Relaxed structures: Mg3ZnO4

Films of Mg3ZnO4 with (11-20) faces were cut to different thicknesses. Each has the bulk's composition, and bare surfaces. Indices refer to the conventional cell of the ordered crystal (R-3m). On the cubic axes of the simpler crystal in which Mg and Zn aren't told apart, (11-20) is of the type {110}. The in-plane lattice was held at the bulk's, and all atoms relaxed.

The (11-20) surface of Mg3ZnO4 (R-3m), 4.5 Å film, relaxed in PBEsol:
24
Lattice="9.8936 0 0 -0.9051 5.1034 0 0 0 15.9924" pbc="T T F"
O 8.586 0.738 6.53
O 5.828 1.884 6.549
O 3.161 3.219 6.549
O 0.402 4.366 6.53
Mg 4.947 0 6.616
Mg 2.228 1.331 6.58
Zn -0.453 2.552 6.583
Mg 6.76 3.773 6.58
Zn 0 0 7.996
O 3.557 0.636 7.996
Mg 7.211 1.28 7.996
O 0.972 1.913 7.996
Mg 4.494 2.552 7.996
O 8.017 3.191 7.996
Mg 1.778 3.823 7.996
O 5.432 4.467 7.996
Mg 4.947 0 9.377
Mg 2.228 1.331 9.413
O 5.828 1.884 9.443
Zn -0.453 2.552 9.41
O 3.161 3.219 9.443
Mg 6.76 3.773 9.413
O 8.586 0.738 9.462
O 0.402 4.366 9.462

The (11-20) surface of Mg3ZnO4 (R-3m), 6.0 Å film, relaxed in PBEsol:
32
Lattice="9.8936 0 0 -0.9051 5.1034 0 0 0 17.4886" pbc="T T F"
O 8.559 0.697 6.52
O 0.43 4.407 6.52
Mg 2.234 1.325 6.623
O 5.842 1.894 6.561
O 3.146 3.209 6.561
Mg 6.754 3.779 6.623
Mg 4.947 0 6.653
Zn -0.453 2.552 6.67
Zn 0 0 7.83
Mg 7.207 1.267 7.903
Mg 4.494 2.552 7.891
Mg 1.782 3.836 7.903
O 3.581 0.646 7.95
O 0.945 1.919 7.992
O 8.044 3.184 7.992
O 5.407 4.457 7.95
O 8.497 0.632 9.497
O 5.86 1.906 9.538
O 3.129 3.198 9.538
O 0.492 4.471 9.497
Mg 4.947 0 9.597
Mg 2.234 1.284 9.585
Mg 6.754 3.819 9.585
Zn -0.453 2.552 9.659
Zn 0 0 10.818
Mg 4.494 2.552 10.836
O 3.599 0.657 10.928
Mg 7.207 1.227 10.866
Mg 1.782 3.876 10.866
O 5.39 4.446 10.928
O 0.882 1.855 10.969
O 8.106 3.248 10.969

The (11-20) surface of Mg3ZnO4 (R-3m), 7.5 Å film, relaxed in PBEsol:
40
Lattice="9.8936 0 0 -0.9051 5.1034 0 0 0 18.9848" pbc="T T F"
O 8.576 0.714 6.534
O 0.412 4.389 6.534
Mg 4.947 0 6.633
Mg 2.229 1.325 6.607
O 5.839 1.896 6.553
Zn -0.453 2.552 6.624
O 3.149 3.207 6.553
Mg 6.759 3.779 6.607
Zn 0 0 7.912
Mg 7.2 1.275 7.938
Mg 4.494 2.552 7.935
Mg 1.788 3.829 7.938
O 3.575 0.638 7.961
O 0.952 1.923 7.998
O 8.037 3.181 7.998
O 5.413 4.466 7.961
Mg 4.947 0 9.492
O 8.513 0.647 9.492
Mg 2.243 1.277 9.492
O 5.824 1.901 9.492
Zn -0.453 2.552 9.492
O 3.164 3.203 9.492
Mg 6.745 3.827 9.492
O 0.476 4.456 9.492
O 3.575 0.638 11.024
Mg 7.2 1.275 11.047
O 0.952 1.923 10.986
O 8.037 3.181 10.986
Mg 1.788 3.829 11.047
O 5.413 4.466 11.024
Zn 0 0 11.073
Mg 4.494 2.552 11.05
Mg 4.947 0 12.352
Mg 2.229 1.325 12.378
O 5.839 1.896 12.432
Zn -0.453 2.552 12.361
O 3.149 3.207 12.432
Mg 6.759 3.779 12.378
O 8.576 0.714 12.451
O 0.412 4.389 12.451
